Relaxed structures from a DFT study of Cu on Ti's site in Pb2ZrTiO6 (R3m)

They can include metastable forms and reference structures, such as a clean host or a free molecule. Learned potentials proposed many of the starting structures, and made any amorphous part.

A periodic cell (CuO36Pb12Ti5Zr6, charge -2, atomic moments summing to 1 μB), relaxed in r2SCAN:
60
Lattice="5.7339 -6.621 -4.7477 -2.867 8.2762 -4.7477 5.7339 6.621 4.7477" pbc="T T T"
O 4.245 2.371 -7.566
Pb 2.879 4.887 -7.128
Cu 2.903 1.681 -6.272
O 5.929 -1.7 -5.271
O 4.315 0.543 -5.274
O 2.783 3.479 -5.264
O 7.089 5.662 -5.338
O 4.251 5.891 -5.303
O 1.374 5.83 -5.239
Pb 0.3 3.208 -4.873
Pb 2.918 -1.427 -4.849
Pb 5.755 3.304 -4.775
Pb 8.551 8.259 -4.718
Zr 8.667 4.882 -3.911
Zr 5.749 -0.005 -3.846
Zr 2.899 4.995 -3.83
O 8.423 6.632 -2.966
O 7.355 -0.786 -2.867
O 1.602 -0.75 -2.884
O 5.604 1.739 -2.862
O 7.14 3.942 -2.915
O 4.438 4.152 -2.854
O 4.235 9.011 -2.889
O 7.162 9.087 -2.943
O 1.542 9.158 -2.866
O 4.28 -0.969 -2.835
O 1.412 4.014 -2.84
O -1.304 4.211 -2.77
O 2.752 6.769 -2.843
Pb 8.628 1.648 -2.451
Pb 5.987 6.827 -2.494
Pb 2.886 1.623 -2.441
Pb -0.099 6.61 -2.391
Ti 2.873 -1.674 -1.499
Ti 8.603 -1.65 -1.504
Ti 0.016 3.303 -1.504
Ti 5.725 3.355 -1.504
Ti 2.887 8.234 -1.496
O 2.95 0.039 -0.578
O 8.686 -0.005 -0.576
O 1.412 2.404 -0.571
O 7.115 2.392 -0.615
O 10.009 2.541 -0.566
O 5.857 4.966 -0.559
O 2.919 9.94 -0.612
O 4.237 12.51 -0.572
O 4.275 2.578 -0.539
O 4.247 7.41 -0.524
O 1.408 7.541 -0.526
O 7.105 7.546 -0.529
Pb 5.702 0.003 -0.028
Pb 2.824 4.928 -0.038
Zr 8.55 1.748 0.84
Zr 2.841 1.628 0.877
Zr 5.734 6.612 0.869
O 2.735 3.411 1.858
O 4.295 5.64 1.899
O 5.655 8.381 1.875
O 8.515 3.41 1.953
Pb 5.7 3.272 2.304
